Relaxed structures: In2Al3As5

Hydrostatic pressure was applied to In2Al3As5. The atoms and the lattice relaxed at each pressure.

In2Al3As5 (I-4m2), relaxed in HSE06 (our DFT code):
{"group": "I-4m2", "cell": {"a": 4.132, "c": 29.278}, "sites": [["Al", "2a", 0, 0, 0], ["Al", "4e", 0, 0, 0.2028], ["As", "2c", 0, 0.5, 0.25], ["As", "4f", 0, 0.5, 0.0465], ["As", "4f", 0, 0.5, 0.6563], ["In", "4e", 0, 0, 0.3986]]}

In2Al3As5 (I-4m2), relaxed in rMS-RPBEl (VASP):
{"group": "I-4m2", "cell": {"a": 4.163, "c": 29.491}, "sites": [["Al", "2a", 0, 0, 0], ["Al", "4e", 0, 0, 0.2027], ["As", "2c", 0, 0.5, 0.25], ["As", "4f", 0, 0.5, 0.0466], ["As", "4f", 0, 0.5, 0.6563], ["In", "4e", 0, 0, 0.3986]]}

In2Al3As5 (I-4m2), relaxed in r2SCAN+SOC (our DFT code):
{"group": "I-4m2", "cell": {"a": 4.13, "c": 29.241}, "sites": [["Al", "2a", 0, 0, 0], ["Al", "4e", 0, 0, 0.2028], ["As", "2c", 0, 0.5, 0.25], ["As", "4f", 0, 0.5, 0.0464], ["As", "4f", 0, 0.5, 0.6564], ["In", "4e", 0, 0, 0.3986]]}

In2Al3As5 (I-4m2), relaxed in r2SCANh (our DFT code):
{"group": "I-4m2", "cell": {"a": 4.12, "c": 29.214}, "sites": [["Al", "2a", 0, 0, 0], ["Al", "4e", 0, 0, 0.2027], ["As", "2c", 0, 0.5, 0.25], ["As", "4f", 0, 0.5, 0.0465], ["As", "4f", 0, 0.5, 0.6563], ["In", "4e", 0, 0, 0.3986]]}

In2Al3As5 (I-4m2), relaxed in LDA (CP2K):
{"group": "I-4m2", "cell": {"a": 4.098, "c": 28.922}, "sites": [["Al", "2a", 0, 0, 0], ["Al", "4e", 0, 0, 0.2027], ["As", "2c", 0, 0.5, 0.25], ["As", "4f", 0, 0.5, 0.0464], ["As", "4f", 0, 0.5, 0.6564], ["In", "4e", 0, 0, 0.3986]]}

In2Al3As5 (I-4m2), at 1 GPa, relaxed in HSE06 (our DFT code):
{"group": "I-4m2", "cell": {"a": 4.112, "c": 29.135}, "sites": [["Al", "2a", 0, 0, 0], ["Al", "4e", 0, 0, 0.2028], ["As", "2c", 0, 0.5, 0.25], ["As", "4f", 0, 0.5, 0.0465], ["As", "4f", 0, 0.5, 0.6563], ["In", "4e", 0, 0, 0.3986]]}

In2Al3As5 (I-4m2), at 1 GPa, relaxed in PBEsol (our DFT code):
{"group": "I-4m2", "cell": {"a": 4.108, "c": 28.978}, "sites": [["Al", "2a", 0, 0, 0], ["Al", "4e", 0, 0, 0.2028], ["As", "2c", 0, 0.5, 0.25], ["As", "4f", 0, 0.5, 0.0465], ["As", "4f", 0, 0.5, 0.6563], ["In", "4e", 0, 0, 0.3986]]}

In2Al3As5 (I-4m2), at 1 GPa, relaxed in r2SCAN (our DFT code):
{"group": "I-4m2", "cell": {"a": 4.112, "c": 29.104}, "sites": [["Al", "2a", 0, 0, 0], ["Al", "4e", 0, 0, 0.2028], ["As", "2c", 0, 0.5, 0.25], ["As", "4f", 0, 0.5, 0.0464], ["As", "4f", 0, 0.5, 0.6565], ["In", "4e", 0, 0, 0.3986]]}

In2Al3As5 (I-4m2), at 1 GPa, relaxed in rMS-RPBEl (VASP):
{"group": "I-4m2", "cell": {"a": 4.142, "c": 29.34}, "sites": [["Al", "2a", 0, 0, 0], ["Al", "4e", 0, 0, 0.2027], ["As", "2c", 0, 0.5, 0.25], ["As", "4f", 0, 0.5, 0.0465], ["As", "4f", 0, 0.5, 0.6563], ["In", "4e", 0, 0, 0.3986]]}

In2Al3As5 (I-4m2), at 1 GPa, relaxed in r2SCAN+SOC (our DFT code):
{"group": "I-4m2", "cell": {"a": 4.111, "c": 29.099}, "sites": [["Al", "2a", 0, 0, 0], ["Al", "4e", 0, 0, 0.2028], ["As", "2c", 0, 0.5, 0.25], ["As", "4f", 0, 0.5, 0.0464], ["As", "4f", 0, 0.5, 0.6565], ["In", "4e", 0, 0, 0.3986]]}

In2Al3As5 (I-4m2), at 1 GPa, relaxed in r2SCANh (our DFT code):
{"group": "I-4m2", "cell": {"a": 4.101, "c": 29.077}, "sites": [["Al", "2a", 0, 0, 0], ["Al", "4e", 0, 0, 0.2028], ["As", "2c", 0, 0.5, 0.25], ["As", "4f", 0, 0.5, 0.0464], ["As", "4f", 0, 0.5, 0.6563], ["In", "4e", 0, 0, 0.3986]]}

In2Al3As5 (I-4m2), at 2 GPa, relaxed in HSE06 (our DFT code):
{"group": "I-4m2", "cell": {"a": 4.095, "c": 29.001}, "sites": [["Al", "2a", 0, 0, 0], ["Al", "4e", 0, 0, 0.2028], ["As", "2c", 0, 0.5, 0.25], ["As", "4f", 0, 0.5, 0.0465], ["As", "4f", 0, 0.5, 0.6564], ["In", "4e", 0, 0, 0.3986]]}

In2Al3As5 (I-4m2), at 2 GPa, relaxed in PBEsol (our DFT code):
{"group": "I-4m2", "cell": {"a": 4.089, "c": 28.835}, "sites": [["Al", "2b", 0, 0, 0.5], ["Al", "4e", 0, 0, 0.2972], ["As", "2d", 0, 0.5, 0.75], ["As", "4f", 0, 0.5, 0.1564], ["As", "4f", 0, 0.5, 0.5464], ["In", "4e", 0, 0, 0.1014]]}

In2Al3As5 (I-4m2), at 2 GPa, relaxed in r2SCAN (our DFT code):
{"group": "I-4m2", "cell": {"a": 4.094, "c": 28.969}, "sites": [["Al", "2b", 0, 0, 0.5], ["Al", "4e", 0, 0, 0.2972], ["As", "2d", 0, 0.5, 0.75], ["As", "4f", 0, 0.5, 0.1565], ["As", "4f", 0, 0.5, 0.5463], ["In", "4e", 0, 0, 0.1014]]}

In2Al3As5 (I-4m2), at 2 GPa, relaxed in rMS-RPBEl (VASP):
{"group": "I-4m2", "cell": {"a": 4.122, "c": 29.198}, "sites": [["Al", "2a", 0, 0, 0], ["Al", "4e", 0, 0, 0.2027], ["As", "2c", 0, 0.5, 0.25], ["As", "4f", 0, 0.5, 0.0465], ["As", "4f", 0, 0.5, 0.6563], ["In", "4e", 0, 0, 0.3986]]}

In2Al3As5 (I-4m2), at 2 GPa, relaxed in r2SCAN+SOC (our DFT code):
{"group": "I-4m2", "cell": {"a": 4.093, "c": 28.964}, "sites": [["Al", "2b", 0, 0, 0.5], ["Al", "4e", 0, 0, 0.2972], ["As", "2d", 0, 0.5, 0.75], ["As", "4f", 0, 0.5, 0.1565], ["As", "4f", 0, 0.5, 0.5464], ["In", "4e", 0, 0, 0.1014]]}

In2Al3As5 (I-4m2), at 2 GPa, relaxed in r2SCANh (our DFT code):
{"group": "I-4m2", "cell": {"a": 4.084, "c": 28.947}, "sites": [["Al", "2a", 0, 0, 0], ["Al", "4e", 0, 0, 0.2028], ["As", "2c", 0, 0.5, 0.25], ["As", "4f", 0, 0.5, 0.0464], ["As", "4f", 0, 0.5, 0.6564], ["In", "4e", 0, 0, 0.3986]]}

In2Al3As5 (I-4m2), at 3 GPa, relaxed in HSE06 (our DFT code):
{"group": "I-4m2", "cell": {"a": 4.078, "c": 28.874}, "sites": [["Al", "2a", 0, 0, 0], ["Al", "4e", 0, 0, 0.2028], ["As", "2c", 0, 0.5, 0.25], ["As", "4f", 0, 0.5, 0.0464], ["As", "4f", 0, 0.5, 0.6564], ["In", "4e", 0, 0, 0.3986]]}

In2Al3As5 (I-4m2), at 3 GPa, relaxed in PBEsol (our DFT code):
{"group": "I-4m2", "cell": {"a": 4.072, "c": 28.699}, "sites": [["Al", "2a", 0, 0, 0], ["Al", "4e", 0, 0, 0.2028], ["As", "2c", 0, 0.5, 0.25], ["As", "4f", 0, 0.5, 0.0464], ["As", "4f", 0, 0.5, 0.6564], ["In", "4e", 0, 0, 0.3986]]}

In2Al3As5 (I-4m2), at 3 GPa, relaxed in r2SCAN (our DFT code):
{"group": "I-4m2", "cell": {"a": 4.077, "c": 28.842}, "sites": [["Al", "2a", 0, 0, 0], ["Al", "4e", 0, 0, 0.2028], ["As", "2c", 0, 0.5, 0.25], ["As", "4f", 0, 0.5, 0.0463], ["As", "4f", 0, 0.5, 0.6566], ["In", "4e", 0, 0, 0.3986]]}

In2Al3As5 (I-4m2), at 3 GPa, relaxed in rMS-RPBEl (VASP):
{"group": "I-4m2", "cell": {"a": 4.103, "c": 29.064}, "sites": [["Al", "2b", 0, 0, 0.5], ["Al", "4e", 0, 0, 0.2973], ["As", "2d", 0, 0.5, 0.75], ["As", "4f", 0, 0.5, 0.1563], ["As", "4f", 0, 0.5, 0.5464], ["In", "4e", 0, 0, 0.1013]]}

In2Al3As5 (I-4m2), at 3 GPa, relaxed in r2SCAN+SOC (our DFT code):
{"group": "I-4m2", "cell": {"a": 4.076, "c": 28.837}, "sites": [["Al", "2a", 0, 0, 0], ["Al", "4e", 0, 0, 0.2028], ["As", "2c", 0, 0.5, 0.25], ["As", "4f", 0, 0.5, 0.0463], ["As", "4f", 0, 0.5, 0.6565], ["In", "4e", 0, 0, 0.3986]]}

In2Al3As5 (I-4m2), at 3 GPa, relaxed in r2SCANh (our DFT code):
{"group": "I-4m2", "cell": {"a": 4.067, "c": 28.824}, "sites": [["Al", "2a", 0, 0, 0], ["Al", "4e", 0, 0, 0.2028], ["As", "2c", 0, 0.5, 0.25], ["As", "4f", 0, 0.5, 0.0464], ["As", "4f", 0, 0.5, 0.6564], ["In", "4e", 0, 0, 0.3986]]}

In2Al3As5 (I-4m2), at 4 GPa, relaxed in HSE06 (our DFT code):
{"group": "I-4m2", "cell": {"a": 4.062, "c": 28.752}, "sites": [["Al", "2a", 0, 0, 0], ["Al", "4e", 0, 0, 0.2028], ["As", "2c", 0, 0.5, 0.25], ["As", "4f", 0, 0.5, 0.0464], ["As", "4f", 0, 0.5, 0.6564], ["In", "4e", 0, 0, 0.3986]]}

In2Al3As5 (I-4m2), at 4 GPa, relaxed in PBEsol (our DFT code):
{"group": "I-4m2", "cell": {"a": 4.056, "c": 28.57}, "sites": [["Al", "2b", 0, 0, 0.5], ["Al", "4e", 0, 0, 0.2972], ["As", "2d", 0, 0.5, 0.75], ["As", "4f", 0, 0.5, 0.1564], ["As", "4f", 0, 0.5, 0.5464], ["In", "4e", 0, 0, 0.1014]]}

In2Al3As5 (I-4m2), at 4 GPa, relaxed in r2SCAN (our DFT code):
{"group": "I-4m2", "cell": {"a": 4.061, "c": 28.72}, "sites": [["Al", "2a", 0, 0, 0], ["Al", "4e", 0, 0, 0.2029], ["As", "2c", 0, 0.5, 0.25], ["As", "4f", 0, 0.5, 0.0463], ["As", "4f", 0, 0.5, 0.6566], ["In", "4e", 0, 0, 0.3985]]}

In2Al3As5 (I-4m2), at 4 GPa, relaxed in rMS-RPBEl (VASP):
{"group": "I-4m2", "cell": {"a": 4.086, "c": 28.931}, "sites": [["Al", "2a", 0, 0, 0], ["Al", "4e", 0, 0, 0.2027], ["As", "2c", 0, 0.5, 0.25], ["As", "4f", 0, 0.5, 0.0464], ["As", "4f", 0, 0.5, 0.6563], ["In", "4e", 0, 0, 0.3987]]}

In2Al3As5 (I-4m2), at 4 GPa, relaxed in r2SCAN+SOC (our DFT code):
{"group": "I-4m2", "cell": {"a": 4.06, "c": 28.716}, "sites": [["Al", "2b", 0, 0, 0.5], ["Al", "4e", 0, 0, 0.2972], ["As", "2d", 0, 0.5, 0.75], ["As", "4f", 0, 0.5, 0.1566], ["As", "4f", 0, 0.5, 0.5463], ["In", "4e", 0, 0, 0.1014]]}

In2Al3As5 (I-4m2), at 4 GPa, relaxed in r2SCANh (our DFT code):
{"group": "I-4m2", "cell": {"a": 4.052, "c": 28.707}, "sites": [["Al", "2a", 0, 0, 0], ["Al", "4e", 0, 0, 0.2028], ["As", "2c", 0, 0.5, 0.25], ["As", "4f", 0, 0.5, 0.0464], ["As", "4f", 0, 0.5, 0.6565], ["In", "4e", 0, 0, 0.3986]]}

In2Al3As5 (I-4m2), at 4 GPa, relaxed in LDA (CP2K):
{"group": "I-4m2", "cell": {"a": 4.029, "c": 28.389}, "sites": [["Al", "2a", 0, 0, 0], ["Al", "4e", 0, 0, 0.2028], ["As", "2c", 0, 0.5, 0.25], ["As", "4f", 0, 0.5, 0.0462], ["As", "4f", 0, 0.5, 0.6566], ["In", "4e", 0, 0, 0.3986]]}
